Relaxed structures: CdZn2P2

In CdZn2P2, every P atom was replaced by As or Sb. Each began in the structure of CdZn2P2, and the atoms and the lattice relaxed within its symmetry.

CdZn2Sb2 (P-42m), unstable to distortion according to a learned potential, relaxed in PBEsol (Quantum ESPRESSO):
{"group": "P-42m", "cell": {"a": 6.324, "c": 6.519}, "sites": [["Cd", "2f", 0, 0.5, 0.5], ["Sb", "4n", 0.2407, 0.2407, 0.7723], ["Zn", "1c", 0, 0, 0.5], ["Zn", "1d", 0.5, 0.5, 0], ["Zn", "2e", 0, 0.5, 0]]}

CdZn2As2 (P-42m), held on the lattice of CdZn2P2, relaxed in PBEsol (Quantum ESPRESSO):
{"group": "P-42m", "cell": {"a": 5.752, "c": 5.877}, "sites": [["As", "4n", 0.2349, 0.2349, 0.7792], ["Cd", "2f", 0, 0.5, 0.5], ["Zn", "1c", 0, 0, 0.5], ["Zn", "1d", 0.5, 0.5, 0], ["Zn", "2e", 0, 0.5, 0]]}
